Zr2MoMg (P4/mmm)

This crystal was built from Zr2MoAg (P4/mmm) by replacing Ag by Mg.

How was it computed?
The geometry is from r2SCAN (our DFT code, 500 eV cutoff) under symmetry constraints. Values from PBEsol (our DFT code) follow a separate relaxation.

Computing times, on virtual CPUs of a shared AMD EPYC server
Method | k-points | One run
r2SCAN (our DFT code) | 11×11×6 | 24 s on 1 CPU
PBEsol (our DFT code) | 11×11×6 | 23 s on 1 CPU
mBEEF (VASP) | 11×11×6 | not given
SCAN (GPAW) | 11×11×6 | not given
HSE06 (our DFT code) | 9×9×5 | 49 s on 2 CPUs
HISS (our DFT code) | 9×9×5 | 58 s on 2 CPUs
PBEsol+DMFT (w2dynamics) | 14×14×8 | not given
One run is the wall time to compute the 4-atom cell from scratch, at fixed geometry with those k-points, plus any analysis of its bands, orbitals and charges, which differs between methods. DMFT's k-points and times are for primitive cells, which can have fewer atoms, and one run covers its bands and all the iterations of its loop.

The plasma energy is the unscreened one, from the bands' slopes on the Fermi surface, which was sampled on a fine grid of its own, and not on the k-mesh. It is not the plasmon's energy, which is shifted by transitions between bands. Among metals that have been measured, Drude fits to optical data mostly come within 10% of such values for simple and noble metals. They are up to about 40% lower for transition metals and their compounds, and lower still for strongly correlated ones. The mean over directions is a root mean square. The resistivity is only the part that phonons cause in a perfect, ordered crystal, by the Boltzmann equation with harmonic phonons and no thermal expansion. In tests, half of 74 compounds measured 1.1 to 2 times r2SCAN's value, or 1.2 to 2.1 times PBEsol's, in part from their defects. A quarter measured more, carbides often several times as much, and a few about a third less than was computed. The mean over directions is the inverse of the mean conductivity, and is near a polycrystal's value.

What does the calculation predict?
Property | Method and value
Formation energy (eV/atom) | r2SCAN gives −0.017, PBEsol gives −0.010
Volume per atom (Å³) | r2SCAN gives 20.63, PBEsol gives 19.93
Resistivity from phonons at 300 K (mean over directions), in μΩ cm | r2SCAN gives 40.8, PBEsol gives 36.5
Drude plasma energy (mean over directions), in eV | r2SCAN gives 4.10, PBEsol gives 4.29

It has no band gap in r2SCAN, and the states at the Fermi level are mainly Zr d and Mo d. It has none in HSE06 or HISS either. The force field EAM has no result, as it relaxes the crystal to another structure. Dynamical mean-field theory (PBEsol+DMFT in w2dynamics; U = 3.2 eV and J = 0.53 eV on Mo d) describes the paramagnet at 600 K. Such results depend on U and J. The paramagnet is a Fermi liquid. It has a mass enhancement of 1.0 and no large unscreened d moment.

What is known of its stability?
At 0 K, r2SCAN finds no imaginary vibration in a supercell of 128 atoms.

Where are the atoms?
Tetragonal, P4/mmm (No. 123), with a = 3.440 Å, c = 6.972 Å
Zr 2g (0, 0, 0.218)
Mo 1c (1/2, 1/2, 0)
Mg 1d (1/2, 1/2, 1/2)